Trigonal Li3MoO3H3 from first principles

This crystal was derived from Li3MoO3F3 (R3) by replacing F by H.

The geometry is from HSE06 (VASP, 520 eV cutoff) under symmetry constraints. Single-point runs followed with RPA@r2SCAN (VASP). Values from r2SCAN (VASP) and the machine-learned potential PET-OMAD-S follow a separate relaxation.

Computing times, on virtual CPUs of a shared Intel Xeon server
Method | k-points | One run
HSE06 (VASP) | 3×3×3 | 5.2 min on 2 CPUs
r2SCAN (VASP) | 6×6×6 | 5.8 min on 1 CPU
TM (VASP) | 6×6×6 | 5 min on 1 CPU
DD-r2SCANH (VASP) | 3×3×3 | 3.2 min on 2 CPUs
RPA@r2SCAN (VASP) | n/a | 35 min on 8 CPUs
PET-OMAD-S | n/a | under 1 s on 1 CPU
One run is the wall time to compute the 10-atom cell from scratch, at fixed geometry with those k-points, plus any analysis of its bands, orbitals and charges, which differs between methods. One run of DD-r2SCANH (VASP) leaves out the run for its permittivity. Semilocal runs correct the energies, forces and stresses of HSE06 (VASP) for a coarse k-mesh, and a single run's time leaves them out. The RPA's time for a cell covers about twenty starts of its program, on the primitive cell and several k-meshes, which count as one run.

The RPA's numerical error is about 5 meV per atom in a crystal with a clear gap and 15 in one without, or at times three times that, so it doesn't resolve smaller differences. The HSE06 k-mesh is coarse, which can put its gap about 0.05 eV off.

{"space_group": "R3 (No. 146, hexagonal axes)", "abc_angstrom": [5.154, 5.154, 12.994], "angles": [90, 90, 120], "sites": [["Li", "3a", 0, 0, 0.0164], ["Li", "3a", 0, 0, 0.1981], ["Li", "3a", 0, 0, 0.4916], ["O", "9b", 0.3269, 0.023, 0.1062], ["H", "9b", 0.0993, 0.6662, 0.2863], ["Mo", "3a", 0, 0, 0.7243]]}

Mo has 3 H at 1.82 and 3 O at 1.79 Å.

Property | Method and value
Band gap (eV) | HSE06 gives 4.24, r2SCAN gives 3.25
Formation energy (eV/atom) | HSE06 gives −1.232, r2SCAN gives −1.340, RPA@r2SCAN gives −1.224
Volume per atom (Å³) | HSE06 gives 9.96, r2SCAN gives 9.86, PET-OMAD-S gives 9.83
Bulk modulus (GPa) | PET-OMAD-S gives 47

At 0 K, PET-OMAD-S finds no imaginary vibration in a supercell of 80 atoms.